Crystal record: Zr3PbC (Cmcm)

Zr3PbC was modelled from Zr3GaC (Cmcm) by replacing Ga by Pb.

We optimised the atoms and lattice with plane-wave r2SCAN in VASP, keeping the symmetry. We then ran the hybrid HSE06 (VASP) on the result. For comparison we relaxed it with PBEsol (Quantum ESPRESSO) and the machine-learned potential MACE-MPA-0.

Computing times, on virtual CPUs of a shared Intel Xeon server
Method | k-points | One run
r2SCAN (VASP) | 9×9×3 | not given
r2SCAN (GPAW) | 9×9×3 | 15 min on 8 CPUs
PBEsol (Quantum ESPRESSO) | 9×9×3 | not given
TM (VASP) | 9×9×3 | not given
HSE06 (VASP) | 10×10×4 | not given
MACE-MPA-0 | n/a | under 1 s on 1 CPU
One run is the wall time to compute the 10-atom cell from scratch, at fixed geometry with those k-points, plus any analysis of its bands, orbitals and charges, which differs between methods. HSE06 (VASP) takes its exact exchange from every second k-point along each axis.

The formation energy's elemental references include diamond-cubic C. HSE06 tends to make a metal's bands too wide and its moments too large, so a GGA is often nearer to measurement. The density of states is a broadened average over interpolated bands, and can be 20% or more from the value at the Fermi level itself.

Method | Formation energy (eV/atom) | Volume per atom (Å³) | Bulk modulus (GPa) | Density of states at E_F (states/eV per atom)
r2SCAN | −0.714 | 19.55 | n/a | 0.46
HSE06 | n/a | n/a | n/a | 0.36
PBEsol | −0.648 | 18.99 | n/a | 0.48
MACE-MPA-0 | −0.578 | 19.29 | 128 | n/a

It has no band gap in r2SCAN, and the states at the Fermi level are mainly Zr d. It has none in HSE06 either.

At 0 K, MACE-MPA-0 finds no imaginary vibration in a supercell of 40 atoms.

data_Zr3PbC
_symmetry_space_group_name_H-M 'Cmcm'
_symmetry_Int_Tables_number 63
_cell_length_a 3.455
_cell_length_b 12.32
_cell_length_c 9.185
_cell_angle_alpha 90
_cell_angle_beta 90
_cell_angle_gamma 90
loop_
_atom_site_label
_atom_site_fract_x
_atom_site_fract_y
_atom_site_fract_z
C1 0 0 0
Pb1 0 0.2551 0.25
Zr1 0 0.0388 0.75
Zr2 0 0.6187 0.0428